Relaxed structures: U3Si

The amount of Ge in U3Si was varied, by putting it in place of one Si atom in cells of 32 and 16 atoms. In each cell the atoms and the lattice relaxed.

U3Si (I4/mcm), relaxed in LDA+SOC:
{"group": "I4/mcm", "cell": {"a": 5.855, "c": 8.492}, "sites": [["Si", "4a", 0, 0, 0.25], ["U", "4b", 0, 0.5, 0.25], ["U", "8h", 0.2161, 0.2839, 0.5]]}

Ge substituting for Si in U3Si (I4/mcm), 12.5% Ge, relaxed in r2SCAN:
{"group": "I422", "cell": {"a": 8.434, "c": 17.092}, "sites": [["Ge", "2a", 0, 0, 0], ["Si", "2b", 0, 0, 0.5], ["Si", "4c", 0, 0.5, 0], ["Si", "4d", 0, 0.5, 0.25], ["Si", "4e", 0, 0, 0.2497], ["U", "8g", 0.2482, 0.2482, 0.5], ["U", "8j", 0.25, 0.25, 0.75], ["U", "16k", 0.0311, 0.2502, 0.3748], ["U", "16k", 0.0315, 0.2518, 0.8743]]}

Ge substituting for Si in U3Si (I4/mcm), 12.5% Ge, relaxed in PBEsol:
{"group": "I422", "cell": {"a": 8.371, "c": 16.844}, "sites": [["Ge", "2a", 0, 0, 0], ["Si", "2b", 0, 0, 0.5], ["Si", "4c", 0, 0.5, 0], ["Si", "4d", 0, 0.5, 0.25], ["Si", "4e", 0, 0, 0.2498], ["U", "8g", 0.2483, 0.2483, 0.5], ["U", "8j", 0.25, 0.25, 0.25], ["U", "16k", 0.0313, 0.2506, 0.3749], ["U", "16k", 0.0319, 0.2519, 0.8743]]}

Ge substituting for Si in U3Si (I4/mcm), 25% Ge, relaxed in r2SCAN:
{"group": "P422", "cell": {"a": 5.97, "c": 8.557}, "sites": [["Ge", "1a", 0, 0, 0], ["Si", "1b", 0, 0, 0.5], ["Si", "1c", 0.5, 0.5, 0], ["Si", "1d", 0.5, 0.5, 0.5], ["U", "2e", 0, 0.5, 0], ["U", "2f", 0, 0.5, 0.5], ["U", "8p", 0.2206, 0.2834, 0.2517]]}

Ge substituting for Si in U3Si (I4/mcm), 25% Ge, relaxed in PBEsol:
{"group": "P422", "cell": {"a": 5.915, "c": 8.463}, "sites": [["Ge", "1a", 0, 0, 0], ["Si", "1b", 0, 0, 0.5], ["Si", "1c", 0.5, 0.5, 0], ["Si", "1d", 0.5, 0.5, 0.5], ["U", "2e", 0, 0.5, 0], ["U", "2f", 0, 0.5, 0.5], ["U", "8p", 0.2205, 0.2846, 0.2516]]}

Ge substituting for Si in U3Si (I4/mcm), 25% Ge, relaxed in LDA+SOC:
{"group": "P422", "cell": {"a": 5.859, "c": 8.536}, "sites": [["Ge", "1a", 0, 0, 0], ["Si", "1b", 0, 0, 0.5], ["Si", "1c", 0.5, 0.5, 0], ["Si", "1d", 0.5, 0.5, 0.5], ["U", "2e", 0, 0.5, 0], ["U", "2f", 0, 0.5, 0.5], ["U", "8p", 0.2175, 0.2875, 0.2516]]}
